Relaxed structures: AlAs

One point defect at a time was put into AlAs: Al-on-As antisite; As interstitial. The perfect cell has 54 atoms. Its lattice was held, and the atoms relaxed.

A neutral Al-on-As antisite in AlAs (F-43m), 54-atom cell, spin-polarized, relaxed in r2SCAN (VASP):
{"group": "F-43m", "cell": {"a": 17.03}, "sites": [["Al", "4a", 0, 0, 0], ["Al", "4d", 0.25, 0.25, 0.75], ["Al", "16e", 0.0834, 0.0834, 0.4166], ["Al", "16e", 0.0866, 0.0866, 0.0866], ["Al", "24g", 0.0834, 0.25, 0.25], ["Al", "48h", 0.0833, 0.0833, 0.7497], ["As", "16e", "1/6", "1/6", "2/3"], ["As", "16e", 0.1667, 0.1667, 0.3333], ["As", "24f", 0, 0, 0.3334], ["As", "48h", 0.0005, 0.1675, 0.8325]]}

A neutral As interstitial in AlAs (F-43m), 54-atom cell, relaxed in r2SCAN (VASP):
55
Lattice="0 8.5148 8.5148 8.5148 0 8.5148 8.5148 8.5148 0" pbc="T T T"
As 1.436 1.415 1.413
As 4.262 4.241 1.413
As 7.107 7.084 1.405
Al 8.492 5.7 2.889
As 4.688 0.989 3.857
As 1.391 4.286 4.106
As 4.252 7.127 4.202
As 7.064 9.939 4.202
As 7.077 4.262 4.305
As 9.929 7.115 4.305
Al 0.048 5.629 5.645
Al 5.637 5.73 5.658
Al 8.462 8.554 5.658
Al 10.957 11.749 5.947
As 12.583 10.123 6.043
As 7.198 1.361 7.062
As 9.948 4.243 7.066
As 12.831 6.993 7.062
As 1.424 7.092 7.061
As 7.088 7.104 7.076
As 4.259 9.932 7.07
As 7.1 12.768 7.061
As 4.201 4.467 7.18
As 9.724 9.99 7.18
Al 5.635 2.795 8.338
Al 11.397 8.557 8.338
Al 8.522 5.669 8.474
Al 0.047 8.493 8.515
Al 5.671 8.52 8.497
Al 5.698 14.145 8.515
Al 8.415 11.407 8.596
Al 11.299 14.291 8.596
As 7.068 4.213 9.816
As 9.978 7.124 9.816
As 12.766 9.94 9.836
As 4.273 7.103 9.94
As 7.088 9.918 9.94
As 9.897 12.81 9.965
Al 8.464 2.822 11.275
Al 5.708 5.628 11.294
Al 11.37 5.728 11.275
Al 8.563 8.484 11.294
Al 14.174 8.532 11.274
Al 11.362 11.345 11.287
Al 5.737 11.402 11.314
Al 11.304 16.969 11.314
As 7.226 6.966 12.689
As 9.953 9.927 12.714
As 12.779 12.754 12.714
Al 5.875 8.316 14.175
Al 11.353 8.523 14.16
Al 8.553 11.326 14.162
Al 14.184 11.353 14.16
Al 11.38 14.153 14.162
Al 11.361 11.345 17.009

A neutral As interstitial in AlAs (F-43m), 54-atom cell, relaxed in PBEsol (GPAW):
55
Lattice="0 8.5273 8.5273 8.5273 0 8.5273 8.5273 8.5273 0" pbc="T T T"
As 1.441 1.414 1.416
As 4.271 4.244 1.416
As 7.122 7.09 1.403
Al 5.73 2.901 2.84
Al 11.311 8.482 2.84
Al 8.502 5.71 2.901
As 4.692 0.992 3.927
As 1.406 4.279 4.07
As 4.259 7.142 4.198
As 7.07 9.954 4.198
As 7.09 4.277 4.329
As 9.936 7.122 4.329
Al 0.076 5.609 5.641
Al 5.642 5.751 5.668
Al 8.462 8.571 5.668
Al 10.957 11.782 5.955
As 12.602 10.138 6.149
As 7.215 1.349 7.065
As 9.962 4.25 7.08
As 12.863 6.997 7.065
As 1.431 7.094 7.06
As 7.091 7.121 7.096
As 4.265 9.948 7.078
As 7.118 12.781 7.06
As 4.197 4.489 7.19
As 9.723 10.015 7.19
Al 5.627 2.785 8.313
Al 11.427 8.585 8.313
Al 8.532 5.68 8.487
Al 0.058 8.495 8.526
Al 5.672 8.54 8.518
Al 5.717 14.154 8.526
Al 8.412 11.428 8.627
Al 11.311 14.328 8.627
As 7.059 4.211 9.801
As 10.002 7.153 9.801
As 12.783 9.956 9.84
As 4.275 7.136 9.981
As 7.076 9.937 9.981
As 9.908 12.832 9.986
Al 8.459 2.825 11.269
Al 5.716 5.629 11.299
Al 11.387 5.753 11.269
Al 8.583 8.496 11.299
Al 14.194 8.546 11.277
Al 11.38 11.36 11.298
As 7.263 6.949 12.685
As 9.969 9.941 12.726
As 12.798 12.771 12.726
Al 5.925 8.287 14.189
Al 11.371 8.536 14.176
Al 8.572 11.339 14.183
Al 14.204 11.368 14.176
Al 11.4 14.167 14.183
Al 11.379 11.361 17.034
